Relaxed structures: Mg2Tl

One point defect at a time was put into Mg2Tl: Tl vacancy (site 1 of 2); Tl vacancy (site 2 of 2); H interstitial. The perfect cell has 54 atoms. Its lattice was held, and the atoms relaxed.

Mg2Tl (P31m), relaxed in r2SCAN:
{"group": "P31m", "cell": {"a": 8.125, "c": 3.631}, "sites": [["Mg", "3c", 0, 0.3762, 0], ["Mg", "3c", 0, 0.7159, 0.4995], ["Tl", "1a", 0, 0, 0.9992], ["Tl", "2b", "1/3", "2/3", 0.5011]]}

Mg2Tl (P31m), relaxed in PBEsol:
{"group": "P31m", "cell": {"a": 8.12, "c": 3.621}, "sites": [["Mg", "3c", 0, 0.2843, 0.5005], ["Mg", "3c", 0, 0.6239, 0.9999], ["Tl", "1a", 0, 0, 0.0007], ["Tl", "2b", "1/3", "2/3", 0.4991]]}

A neutral Tl vacancy (site 1 of 2) in Mg2Tl (P31m), 54-atom cell, relaxed in r2SCAN:
{"group": "R3m", "cell": {"a": 14.073, "c": 21.785}, "sites": [["Mg", "9b", 0.0741, 0.5371, 0.6661], ["Mg", "9b", 0.0769, 0.5384, 0.3316], ["Mg", "9b", 0.0781, 0.5391, 0.1691], ["Mg", "9b", 0.0824, 0.5412, 0.0022], ["Mg", "9b", 0.084, 0.542, 0.4999], ["Mg", "9b", 0.0874, 0.5437, 0.8314], ["Mg", "9b", 0.1663, 0.0832, 0.0706], ["Mg", "9b", 0.1675, 0.0837, 0.9261], ["Mg", "9b", 0.1837, 0.0919, 0.2521], ["Mg", "9b", 0.1868, 0.0934, 0.7477], ["Mg", "9b", 0.1917, 0.0958, 0.4199], ["Mg", "9b", 0.1929, 0.0965, 0.5834], ["Tl", "3a", 0, 0, 0.1664], ["Tl", "3a", 0, 0, 0.339], ["Tl", "3a", 0, 0, 0.5018], ["Tl", "3a", 0, 0, 0.6634], ["Tl", "3a", 0, 0, 0.8312], ["Tl", "18c", 0.001, 0.3318, 0.9147], ["Tl", "18c", 0.0046, 0.3346, 0.7516]]}

A neutral Tl vacancy (site 1 of 2) in Mg2Tl (P31m), 54-atom cell, relaxed in PBEsol:
{"group": "R3m", "cell": {"a": 14.065, "c": 21.728}, "sites": [["Mg", "9b", 0.0756, 0.5378, 0.6664], ["Mg", "9b", 0.0776, 0.5388, 0.3319], ["Mg", "9b", 0.0778, 0.5389, 0.1684], ["Mg", "9b", 0.0822, 0.5411, 0.0015], ["Mg", "9b", 0.0836, 0.5418, 0.4995], ["Mg", "9b", 0.0868, 0.5434, 0.8324], ["Mg", "9b", 0.1656, 0.0828, 0.0712], ["Mg", "9b", 0.1661, 0.083, 0.9266], ["Mg", "9b", 0.1865, 0.0932, 0.2515], ["Mg", "9b", 0.1883, 0.0942, 0.7479], ["Mg", "9b", 0.1915, 0.0957, 0.4194], ["Mg", "9b", 0.1926, 0.0963, 0.5833], ["Tl", "3a", 0, 0, 0.1679], ["Tl", "3a", 0, 0, 0.3376], ["Tl", "3a", 0, 0, 0.5015], ["Tl", "3a", 0, 0, 0.6639], ["Tl", "3a", 0, 0, 0.8303], ["Tl", "18c", 0.0032, 0.3365, 0.5818], ["Tl", "18c", 0.0052, 0.3354, 0.7513]]}

A neutral Tl vacancy (site 2 of 2) in Mg2Tl (P31m), 54-atom cell, relaxed in r2SCAN:
{"group": "R3", "cell": {"a": 14.073, "c": 21.785}, "sites": [["Mg", "9b", 0.0799, 0.205, 0], ["Mg", "9b", 0.08, 0.2038, 0.8313], ["Mg", "9b", 0.0836, 0.2068, 0.3335], ["Mg", "9b", 0.0836, 0.208, 0.1681], ["Mg", "9b", 0.084, 0.2121, 0.4994], ["Mg", "9b", 0.0842, 0.2144, 0.6674], ["Mg", "9b", 0.1872, 0.7592, 0.4146], ["Mg", "9b", 0.1891, 0.7608, 0.751], ["Mg", "9b", 0.1893, 0.7614, 0.0846], ["Mg", "9b", 0.1909, 0.7611, 0.5826], ["Mg", "9b", 0.1922, 0.764, 0.9168], ["Mg", "9b", 0.196, 0.7543, 0.2509], ["Tl", "3a", 0, 0, 0.0842], ["Tl", "3a", 0, 0, 0.2535], ["Tl", "3a", 0, 0, 0.4291], ["Tl", "3a", 0, 0, 0.7347], ["Tl", "3a", 0, 0, 0.9128], ["Tl", "9b", 0.0003, 0.3328, 0.4169], ["Tl", "9b", 0.0008, 0.6648, 0.6653], ["Tl", "9b", 0.0009, 0.6668, 0.8351], ["Tl", "9b", 0.0038, 0.3352, 0.2499]]}

A neutral Tl vacancy (site 2 of 2) in Mg2Tl (P31m), 54-atom cell, relaxed in PBEsol:
{"group": "R3", "cell": {"a": 14.065, "c": 21.728}, "sites": [["Mg", "9b", 0.0805, 0.2048, 0.6667], ["Mg", "9b", 0.0812, 0.205, 0.4984], ["Mg", "9b", 0.0828, 0.2102, 0.1653], ["Mg", "9b", 0.0837, 0.2087, 0.8349], ["Mg", "9b", 0.0839, 0.214, 0.3348], ["Mg", "9b", 0.084, 0.2087, 0.9996], ["Mg", "9b", 0.1871, 0.7597, 0.0825], ["Mg", "9b", 0.1879, 0.7597, 0.418], ["Mg", "9b", 0.1884, 0.7611, 0.7498], ["Mg", "9b", 0.1912, 0.7617, 0.2493], ["Mg", "9b", 0.1919, 0.764, 0.5834], ["Mg", "9b", 0.2008, 0.752, 0.9177], ["Tl", "3a", 0, 0, 0.0916], ["Tl", "3a", 0, 0, 0.4036], ["Tl", "3a", 0, 0, 0.5796], ["Tl", "3a", 0, 0, 0.7514], ["Tl", "3a", 0, 0, 0.9202], ["Tl", "9b", 0.0003, 0.6667, 0.3312], ["Tl", "9b", 0.0004, 0.3334, 0.7503], ["Tl", "9b", 0.0024, 0.6683, 0.836], ["Tl", "9b", 0.0041, 0.3357, 0.9164]]}

A neutral H interstitial in Mg2Tl (P31m), 54-atom cell, relaxed in r2SCAN:
55
Lattice="8.1251 0 7.2617 -4.0625 7.0365 7.2617 -4.0625 -7.0365 7.2617" pbc="T T T"
Mg -1.547 -2.635 3.665
Tl -0.06 -0.021 3.706
Mg 3.052 -0.02 3.66
Mg -1.547 2.594 3.665
Mg -2.895 -5.093 5.412
Mg 5.841 -0.02 5.431
Mg -2.895 5.052 5.413
Mg 1.159 -2.025 5.46
Mg 1.159 1.984 5.46
Mg -2.392 -0.021 5.578
Mg -1.519 -2.721 7.273
H -3.257 -0.021 7.268
Tl 0.025 -0.021 7.276
Mg 3.048 -0.02 7.258
Mg -1.519 2.68 7.273
Tl -4.051 7.016 7.253
Mg -2.385 -0.021 8.961
Mg -2.916 -5.116 9.128
Tl 0.001 -4.723 9.104
Tl 4.071 -2.364 9.055
Mg 1.163 -2.025 9.08
Mg 5.832 -0.02 9.064
Mg 1.163 1.984 9.08
Tl 4.071 2.323 9.055
Tl 0.001 4.682 9.104
Mg -2.916 5.075 9.128
Tl -4.064 -2.446 9.158
Tl -4.064 2.404 9.157
Mg 2.544 -4.433 10.872
Mg -1.532 -2.655 10.876
Mg -5.035 -0.02 10.86
Tl -0.032 -0.021 10.857
Mg 3.07 -0.02 10.901
Mg -1.532 2.614 10.876
Mg 2.544 4.392 10.872
Tl 4.051 -2.433 12.637
Tl 4.051 2.392 12.638
Tl 0.011 -4.715 12.701
Tl -4.053 -2.364 12.723
Mg 1.157 -2.014 12.68
Mg -2.298 -0.021 12.711
Mg 1.157 1.973 12.68
Tl -4.053 2.323 12.723
Tl 0.011 4.674 12.701
Mg 2.564 -4.407 14.511
Mg -1.517 -2.668 14.526
Mg -5.06 -0.02 14.53
Tl 0.017 -0.02 14.514
Mg 3.035 -0.021 14.515
Mg -1.517 2.627 14.526
Mg 2.564 4.366 14.511
Mg 1.177 -2.034 16.325
Mg -2.303 -0.021 16.33
Mg 1.177 1.993 16.325
Tl 0.021 -0.021 18.109

A neutral H interstitial in Mg2Tl (P31m), 54-atom cell, relaxed in PBEsol:
55
Lattice="8.1202 0 7.2427 -4.0601 7.0323 7.2427 -4.0601 -7.0323 7.2427" pbc="T T T"
Mg -1.541 -2.639 3.649
Mg 3.053 -0.02 3.649
Tl -0.048 -0.02 3.689
Mg -1.543 2.598 3.651
Mg -2.894 -5.085 5.402
Mg 5.835 -0.02 5.419
Mg -2.893 5.044 5.403
Mg 1.161 -2.022 5.45
Mg -2.381 -0.02 5.533
Mg 1.161 1.981 5.45
H -3.238 -0.029 7.247
Mg 3.051 -0.021 7.242
Tl -4.048 7.012 7.236
Mg -1.536 -2.695 7.253
Tl 0.021 -0.02 7.257
Mg -1.534 2.655 7.253
Tl 4.072 -2.363 9.035
Mg -2.376 -0.02 8.966
Mg 5.827 -0.02 9.046
Tl 4.072 2.322 9.034
Mg -2.91 -5.104 9.097
Tl 0 -4.718 9.07
Tl -4.063 -2.435 9.13
Mg 1.163 -2.025 9.053
Mg 1.163 1.984 9.054
Tl -4.063 2.395 9.124
Tl 0 4.677 9.073
Mg -2.91 5.064 9.096
Mg 2.538 -4.429 10.844
Mg -5.037 -0.02 10.835
Tl -0.027 -0.021 10.831
Mg 2.54 4.387 10.844
Mg -1.526 -2.66 10.853
Mg 3.066 -0.02 10.872
Mg -1.528 2.618 10.853
Tl 4.046 -2.425 12.607
Mg 1.153 -2.014 12.649
Mg 1.153 1.973 12.648
Tl 4.046 2.385 12.612
Tl 0.014 -4.713 12.672
Tl -4.052 -2.367 12.691
Mg -2.303 -0.021 12.672
Tl -4.052 2.326 12.691
Tl 0.013 4.673 12.669
Mg 2.561 -4.405 14.475
Mg -1.515 -2.665 14.488
Mg -5.054 -0.021 14.49
Tl 0.012 -0.02 14.475
Mg 3.031 -0.02 14.478
Mg -1.515 2.625 14.487
Mg 2.559 4.367 14.475
Mg 1.172 -2.03 16.281
Mg -2.304 -0.021 16.287
Mg 1.172 1.989 16.281
Tl 0.017 -0.021 18.066
